Relaxed structures: Ni3In

In Ni3In, one Ni atom in 18 was replaced by Fe, Co or Cu. All runs used one cell of 24 atoms, in which the atoms and the lattice relaxed.

Fe substituting for Ni in Ni3In (P63/mmc), 1 in 18, spin-polarized, relaxed in PBEsol:
24
Lattice="-5.2953 0 -4.1742 2.649 4.5481 -4.1759 2.649 -4.5481 -4.1759" pbc="T T T"
Ni 0.024 -1.404 -9.392
Ni -1.221 0.709 -9.375
Ni 1.276 0.765 -9.388
Ni -2.647 -3.111 -7.306
In -0.007 -3.069 -7.35
Ni -1.251 -0.746 -7.278
Ni 1.243 -0.749 -7.289
Ni 4.068 -0.712 -7.319
Ni 0.008 1.402 -7.295
In -2.647 1.512 -7.306
In 2.658 1.479 -7.265
Ni -1.416 3.836 -7.295
Ni 1.375 -3.783 -5.226
In -2.708 -1.516 -5.205
In 2.71 -1.516 -5.234
Fe 0.001 -1.333 -5.219
Ni -4.072 0.709 -5.237
Ni -1.253 0.715 -5.229
Ni 1.255 0.715 -5.209
In 0.001 3.048 -5.219
Ni 2.627 3.144 -5.222
Ni 1.253 -0.746 -3.16
Ni -1.241 -0.749 -3.149
Ni -0.006 1.402 -3.144

Fe substituting for Ni in Ni3In (P63/mmc), 1 in 18, spin-polarized, relaxed in r2SCAN (doubtful):
24
Lattice="-5.3219 0 -4.1973 2.6625 4.5642 -4.1993 2.6625 -4.5642 -4.1993" pbc="T T T"
Ni 0.029 -1.405 -9.442
Ni -1.219 0.71 -9.425
Ni 1.28 0.774 -9.44
In -0.01 -3.088 -7.399
Ni 4.096 -0.712 -7.361
Ni -2.66 -3.121 -7.347
Ni 1.247 -0.754 -7.33
Ni -1.256 -0.75 -7.317
Ni 0.01 1.398 -7.332
In -2.66 1.518 -7.347
In 2.676 1.476 -7.297
Ni -1.431 3.852 -7.335
Ni 1.386 -3.79 -5.256
In 2.737 -1.521 -5.265
Ni -4.101 0.71 -5.269
Ni -1.253 0.716 -5.26
Ni 2.636 3.16 -5.254
In -2.735 -1.521 -5.232
Fe 0.001 -1.331 -5.248
Ni 1.255 0.716 -5.237
In 0.001 3.068 -5.248
Ni -1.244 -0.754 -3.167
Ni 1.258 -0.75 -3.179
Ni -0.008 1.398 -3.164

Co substituting for Ni in Ni3In (P63/mmc), 1 in 18, spin-polarized, relaxed in PBEsol:
24
Lattice="-5.2661 0 -4.1673 2.6336 4.5596 -4.1679 2.6336 -4.5596 -4.1679" pbc="T T T"
Ni 0.008 -1.417 -9.377
Ni -1.23 0.713 -9.369
Ni 1.255 0.734 -9.375
Ni -2.633 -3.123 -7.293
In -0.002 -3.05 -7.313
Ni -1.237 -0.724 -7.28
Ni 1.232 -0.724 -7.283
Ni 4.033 -0.71 -7.298
Ni 0.003 1.422 -7.291
In -2.633 1.522 -7.293
In 2.637 1.51 -7.275
Ni -1.398 3.849 -7.289
Ni 1.38 -3.825 -5.212
In -2.651 -1.521 -5.206
In 2.652 -1.521 -5.214
Co 0 -1.415 -5.21
Ni -4.035 0.713 -5.217
Ni -1.233 0.705 -5.214
Ni 1.234 0.705 -5.205
In 0 3.043 -5.21
Ni 2.626 3.143 -5.21
Ni -1.232 -0.724 -3.136
Ni 1.238 -0.724 -3.14
Ni -0.002 1.421 -3.128

Co substituting for Ni in Ni3In (P63/mmc), 1 in 18, spin-polarized, relaxed in r2SCAN (doubtful):
24
Lattice="-5.288 0 -4.1907 2.6446 4.5797 -4.1914 2.6446 -4.5797 -4.1914" pbc="T T T"
Ni 0.006 -1.422 -9.425
Ni -1.235 0.718 -9.424
Ni 1.247 0.735 -9.429
In -0.005 -3.067 -7.354
Ni -2.644 -3.131 -7.334
Ni -1.243 -0.723 -7.322
Ni 1.237 -0.727 -7.327
Ni 4.055 -0.708 -7.339
Ni 0.005 1.418 -7.328
In -2.644 1.533 -7.334
In 2.65 1.512 -7.316
Ni -1.41 3.871 -7.33
Ni 1.398 -3.845 -5.24
In -2.67 -1.528 -5.232
In 2.671 -1.528 -5.246
Co 0 -1.429 -5.239
Ni -4.052 0.718 -5.245
Ni -1.231 0.706 -5.243
Ni 1.232 0.706 -5.235
In 0 3.064 -5.239
Ni 2.64 3.158 -5.244
Ni -1.236 -0.727 -3.151
Ni 1.244 -0.723 -3.156
Ni -0.004 1.418 -3.15

Cu substituting for Ni in Ni3In (P63/mmc), 1 in 18, spin-polarized, relaxed in PBEsol:
24
Lattice="-5.2829 0 -4.1725 2.6418 4.5509 -4.1729 2.6418 -4.5509 -4.1729" pbc="T T T"
Ni 0.005 -1.425 -9.389
Ni -1.231 0.718 -9.386
Ni 1.241 0.725 -9.39
Ni -2.641 -3.116 -7.302
In -0.001 -3.05 -7.318
Ni -1.251 -0.723 -7.304
Ni 1.248 -0.722 -7.308
Ni 4.049 -0.712 -7.307
Ni 0.003 1.415 -7.297
In -2.641 1.513 -7.302
In 2.644 1.501 -7.287
Ni -1.407 3.839 -7.298
Ni 1.401 -3.826 -5.215
In -2.663 -1.51 -5.208
In 2.663 -1.51 -5.224
Cu 0 -1.419 -5.216
Ni -4.052 0.718 -5.218
Ni -1.245 0.724 -5.219
Ni 1.245 0.724 -5.213
In 0 3.042 -5.216
Ni 2.637 3.126 -5.216
Ni -1.247 -0.722 -3.124
Ni 1.252 -0.723 -3.128
Ni -0.002 1.415 -3.135

Cu substituting for Ni in Ni3In (P63/mmc), 1 in 18, spin-polarized, relaxed in r2SCAN (doubtful):
24
Lattice="-5.3085 0 -4.1868 2.6546 4.5709 -4.1873 2.6546 -4.5709 -4.1873" pbc="T T T"
Ni 0.003 -1.424 -9.428
Ni -1.229 0.722 -9.427
Ni 1.242 0.724 -9.429
Ni -2.654 -3.144 -7.327
In 0.005 -3.061 -7.343
Ni -1.25 -0.723 -7.336
Ni 1.251 -0.722 -7.339
Ni 4.071 -0.717 -7.331
Ni 0.001 1.418 -7.328
In -2.654 1.512 -7.327
In 2.65 1.51 -7.312
Ni -1.416 3.854 -7.324
Ni 1.413 -3.847 -5.226
In -2.67 -1.512 -5.228
In 2.67 -1.512 -5.239
Cu 0 -1.421 -5.234
Ni -4.079 0.722 -5.228
Ni -1.246 0.725 -5.236
Ni 1.247 0.725 -5.232
In 0 3.051 -5.234
Ni 2.653 3.147 -5.227
Ni -1.25 -0.722 -3.128
Ni 1.25 -0.723 -3.132
Ni -0.001 1.418 -3.14
